Computed properties of Pb2HgSnTe4 (R3m)

Pb2HgSnTe4 was built from Pb2CdSnTe4 (R3m; itself made from PbTe by substitution) by replacing Cd by Hg.

Structure relaxed by PBEsol in the program VASP. Relaxed separately: the machine-learned potential PET-OMAD-S and r2SCAN (VASP).

Computing times, on virtual CPUs of a shared Intel Xeon server
Method | k-points | One run
PBEsol (VASP) | 9×9×9 | 3.9 min on 4 CPUs
r2SCAN (VASP) | 9×9×9 | 2.7 min on 12 CPUs
mTASK (VASP) | 9×9×9 | 25 min on 4 CPUs
HSE06 (VASP) | 8×8×8 | 1.8 h on 16 CPUs
PET-OMAD-S | n/a | under 1 s on 1 CPU
One run is the wall time to compute the 8-atom cell from scratch, at fixed geometry with those k-points, plus any analysis of its bands, orbitals and charges, which differs between methods. HSE06 (VASP) takes its exact exchange from every second k-point along each axis.

A machine-learned potential finds that this structure, once disturbed, distorts and gains at least 29 meV per atom. A review of the runs doubts the volume per atom from r2SCAN (VASP), as this method may have relaxed the cell to another structure than the given one.

The crystal is trigonal (R3m). Its primitive cell in JSON:
{"lattice_angstrom": [[0.0, 2.2326, -3.867], [0.0, 4.4653, 0.0], [14.4454, -2.2326, -1.289]], "species": ["Hg", "Sn", "Te", "Te", "Te", "Te", "Pb", "Pb"], "fractional": [[0.3764, 0.2472, 0.8709], [0.1215, 0.7569, 0.6354], [0.0051, 0.9898, 0.9847], [0.2507, 0.4987, 0.248], [0.496, 0.008, 0.512], [0.7481, 0.5038, 0.7557], [0.6283, 0.7435, 0.1152], [0.8739, 0.2521, 0.3782]]}

Sn has 6 Te at 3.11 to 3.13 Å; Hg has 6 Te at 3.06 to 3.07 Å.

At 0 K, PET-OMAD-S finds no imaginary vibration in a supercell of 32 atoms.

Method | Formation energy (eV/atom) | Volume per atom (Å³) | Bulk modulus (GPa)
PBEsol | −0.253 | 31.18 | n/a
PET-OMAD-S | −0.266 | 31.14 | 42
r2SCAN | −0.314 | 32.71 | n/a

It has no band gap in PBEsol. It has none in HSE06 either.